Relaxed structures: LiZn

The outermost plane of Li on both faces of a (001) film of LiZn was replaced by Mg, Ag or Cd. The film has 10 atoms in its cell. They relaxed, at the in-plane lattice that an earlier step gave it.

A (001) film of LiZn, about 7 Å thick, relaxed in LDA (VASP):
10
Lattice="4.2043 0 0 0 4.2043 0 0 0 18.9487" pbc="T T F"
Li 0 0 6.173
Zn 2.102 2.102 6.639
Zn 0 2.102 7.936
Li 2.102 0 8.029
Zn 0 0 9.474
Li 2.102 2.102 9.474
Li 0 2.102 10.92
Zn 2.102 0 11.013
Zn 2.102 2.102 12.31
Li 0 0 12.776

A (001) film of LiZn, about 7 Å thick, with Mg for the outermost Li, relaxed in LDA (VASP):
10
Lattice="4.2043 0 0 0 4.2043 0 0 0 19.6059" pbc="T T F"
Mg 0 0 6.566
Zn 2.102 2.102 6.936
Zn 0 2.102 8.323
Li 2.102 0 8.357
Zn 0 0 9.803
Li 2.102 2.102 9.803
Li 0 2.102 11.249
Zn 2.102 0 11.283
Zn 2.102 2.102 12.67
Mg 0 0 13.039

A (001) film of LiZn, about 7 Å thick, with Ag for the outermost Li, relaxed in LDA (VASP):
10
Lattice="4.2043 0 0 0 4.2043 0 0 0 19.6059" pbc="T T F"
Ag 0 0 6.777
Zn 2.102 2.102 6.861
Li 2.102 0 8.308
Zn 0 2.102 8.306
Zn 0 0 9.803
Li 2.102 2.102 9.803
Zn 2.102 0 11.3
Li 0 2.102 11.298
Zn 2.102 2.102 12.745
Ag 0 0 12.829

A (001) film of LiZn, about 7 Å thick, with Cd for the outermost Li, relaxed in LDA (VASP):
10
Lattice="4.2043 0 0 0 4.2043 0 0 0 19.6059" pbc="T T F"
Cd 0 0 6.556
Zn 2.102 2.102 6.822
Li 2.102 0 8.267
Zn 0 2.102 8.308
Zn 0 0 9.803
Li 2.102 2.102 9.803
Zn 2.102 0 11.298
Li 0 2.102 11.339
Zn 2.102 2.102 12.784
Cd 0 0 13.05
